Trigonal Hg6Cu from first principles

This crystal was built from Ag6Cu (R-3) by replacing Ag by Hg.

Our DFT code relaxed the cell in r2SCAN, with our DFT code's soft PAW datasets, plane waves to 500 eV, Gaussian smearing of 0.1 eV. A copy was also relaxed with the hybrid HSE06 (our DFT code), PBEsol (our DFT code) and r2SCAN+SOC (our DFT code).

Computing times, on virtual CPUs of a shared AMD EPYC server
Method | k-points | One run
r2SCAN (our DFT code) | 8×8×8 | 72 s on 1 CPU
PBEsol (our DFT code) | 8×8×8 | 62 s on 1 CPU
r2SCAN+SOC (our DFT code) | 8×8×8 | 79 s on 2 CPUs
HSE06 (our DFT code) | 7×7×7 | 48 s on 8 CPUs
One run is the wall time to compute the 7-atom cell from scratch, at fixed geometry with those k-points, plus any analysis of its bands, orbitals and charges, which differs between methods.

A machine-learned potential finds that this structure, once disturbed, distorts and gains at least 84 meV per atom. HSE06 tends to make a metal's bands too wide and its moments too large, so a GGA is often nearer to measurement. The density of states is a broadened average over interpolated bands, and can be 20% or more from the value at the Fermi level itself.

The crystal is trigonal (R-3m). Its primitive cell in POSCAR format:
Hg6Cu
1.0
3.9513 2.2813 2.9624
-3.9513 2.2813 2.9624
0 -4.5626 2.9624
Cu Hg
1 6
Direct
0 0 0
0.7962 0.7962 0.4241
0.2037 0.2037 0.5759
0.4241 0.7962 0.7962
0.5759 0.2037 0.2037
0.7962 0.4241 0.7962
0.2037 0.5759 0.2037

Property | Method and value
Formation energy (eV/atom) | r2SCAN gives 0.140, HSE06 gives 0.085, PBEsol gives 0.102, r2SCAN+SOC gives 0.090
Volume per atom (Å³) | r2SCAN gives 22.89, HSE06 gives 23.19, PBEsol gives 21.53, r2SCAN+SOC gives 22.58
Density of states at E_F (states/eV per atom) | r2SCAN gives 0.29, HSE06 gives 0.25, PBEsol gives 0.28, r2SCAN+SOC gives 0.28
Highest phonon at Γ (cm⁻¹) | PBEsol gives 129

It has no band gap in r2SCAN, and the states at the Fermi level are mainly Hg p and Hg s. It has none in HSE06 either. Local-orbital PBEsol in the program SIESTA disagrees on the volume per atom, giving 19.53 Å³.

At 0 K, r2SCAN finds it unstable against strain. In r2SCAN it is unstable against its elements.